Tetragonal Cd2Zr2Zn from first principles

Cd2Zr2Zn was derived from Mg2Zr2Zn (I4/mmm) by replacing Mg by Cd.

Method
Structure relaxed by r2SCAN in our DFT code. Relaxed separately: PBEsol (our DFT code).

Computing times, on virtual CPUs of a shared AMD EPYC server
Method | k-points | One run
r2SCAN (our DFT code) | 12×12×12 | 80 s on 1 CPU
PBEsol (our DFT code) | 12×12×12 | 50 s on 1 CPU
r2SCAN+rVV10 (VASP) | 12×12×12 | not given
HSE06 (our DFT code) | 10×10×10 | 35 s on 12 CPUs
One run is the wall time to compute the 5-atom cell from scratch, at fixed geometry with those k-points, plus any analysis of its bands, orbitals and charges, which differs between methods.

The plasma energy is the unscreened one, from the bands' slopes on the Fermi surface, which was sampled on a fine grid of its own, and not on the k-mesh. It is not the plasmon's energy, which is shifted by transitions between bands. Among metals that have been measured, Drude fits to optical data mostly come within 10% of such values for simple and noble metals. They are up to about 40% lower for transition metals and their compounds, and lower still for strongly correlated ones. The mean over directions is a root mean square, and can be far from the value in any one direction: here the values in the basal plane and along c differ by a factor of up to 1.8. The resistivity is only the part that phonons cause in a perfect, ordered crystal, by the Boltzmann equation with harmonic phonons and no thermal expansion. In tests, half of 74 compounds measured 1.1 to 2 times r2SCAN's value, or 1.2 to 2.1 times PBEsol's, in part from their defects. A quarter measured more, carbides often several times as much, and a few about a third less than was computed. The mean over directions is the inverse of the mean conductivity, and is near a polycrystal's value.

Structure
The crystal is tetragonal (I4/mmm). Its primitive cell in extended XYZ format, in Å:
5
Lattice="0 -3.1374 0 -3.1374 0 0 1.5687 -1.5687 -10.1514" pbc="T T T"
Cd -1.569 -1.569 -6.106
Cd 0 -3.137 -4.046
Zn 0 0 0
Zr -1.569 -1.569 -1.853
Zr 0 -3.137 -8.299

Properties
Method | Formation energy (eV/atom) | Volume per atom (Å³) | Resistivity from phonons at 300 K (mean over directions), in μΩ cm | Drude plasma energy (mean over directions), in eV
r2SCAN | −0.204 | 19.99 | 30.3 | 4.29
PBEsol | −0.208 | 19.34 | 24.0 | 4.52

It has no band gap in r2SCAN, and the states at the Fermi level are mainly Zr d. It has none in HSE06 either.

Stability
At 0 K, r2SCAN finds no imaginary vibration in a supercell of 320 atoms.